Relaxed structures: NiPS3

One point defect at a time was put into NiPS3: S-on-P antisite; P-on-Ni antisite. The perfect cell has 30 atoms. Its lattice was held, and the atoms relaxed.

A neutral S-on-P antisite in NiPS3 (C2/m), 30-atom cell, spin-polarized, relaxed in PBE+D3(BJ) (VASP):
30
Lattice="0.9762 -4.9802 6.1633 0.9762 4.9802 6.1633 -7.6461 0 6.1531" pbc="T T T"
S -0.015 0.033 1.4
S 0.107 -0.011 4.649
S -5.701 0.009 4.749
S 0.004 3.301 4.746
S -0.01 -3.273 4.776
P -1.887 -0.034 5.061
P -1.869 -0.04 7.243
S -3.808 -3.231 7.647
S -3.868 -0.005 7.643
S -3.779 3.255 7.609
S -0.871 -1.771 7.665
S -0.904 1.704 7.653
S -4.789 -1.705 10.737
S -1.818 0.005 10.749
S -1.901 -3.285 10.763
S -4.802 1.751 10.77
S -1.916 3.232 10.805
P -3.808 0.019 11.166
Ni -3.737 -3.271 12.251
Ni -6.605 -1.657 12.343
Ni -0.978 -1.699 12.253
Ni -6.657 1.68 12.311
Ni -3.817 3.316 12.321
Ni -0.961 1.613 12.354
P -3.811 0.025 13.352
S -5.398 -3.068 13.72
S -0.35 -0.143 13.731
S -5.797 0.041 13.803
S -5.643 3.187 13.796
P -5.708 0.022 17.607

A neutral P-on-Ni antisite in NiPS3 (C2/m), 30-atom cell, spin-polarized, relaxed in PBE+D3(BJ) (VASP):
{"group": "C2", "cell": {"a": 12.48, "b": 9.96, "c": 9.814, "beta": 119.82}, "sites": [["Ni", "2b", 0, 0.9988, 0.5], ["Ni", "4c", 0.1664, 0.4997, 0.8333], ["Ni", "4c", 0.1684, 0.1664, 0.8329], ["P", "2b", 0, 0.6654, 0.5], ["P", "4c", 0.0772, 0.3305, 0.4777], ["P", "4c", 0.088, 0.8365, 0.8535], ["P", "4c", 0.2472, 0.8324, 0.818], ["S", "4c", 0.0007, 0.0088, 0.7426], ["S", "4c", 0.0024, 0.6615, 0.2498], ["S", "4c", 0.0092, 0.3333, 0.761], ["S", "4c", 0.1653, 0.5067, 0.0784], ["S", "4c", 0.1665, 0.8365, 0.5782], ["S", "4c", 0.1673, 0.158, 0.0768], ["S", "4c", 0.1687, 0.1606, 0.5877], ["S", "4c", 0.1688, 0.5041, 0.5881], ["S", "4c", 0.1708, 0.833, 0.0919]]}
